Relaxed structures: BaSrTi2S6

In BaSrTi2S6, every Ti atom was replaced by Zr or Hf. Each began in the structure of BaSrTi2S6, and the atoms and the lattice relaxed within its symmetry.

BaSrZr2S6 (P-6m2), held on the lattice of BaSrTi2S6, relaxed in PBE (Quantum ESPRESSO):
{"group": "P-6m2", "cell": {"a": 6.708, "c": 5.816}, "sites": [["Ba", "1c", "1/3", "2/3", 0], ["S", "3j", 0.311, 0.1555, 0], ["S", "3k", 0.0212, 0.5106, 0.5], ["Sr", "1b", 0, 0, 0.5], ["Zr", "2i", "2/3", "1/3", 0.2499]]}
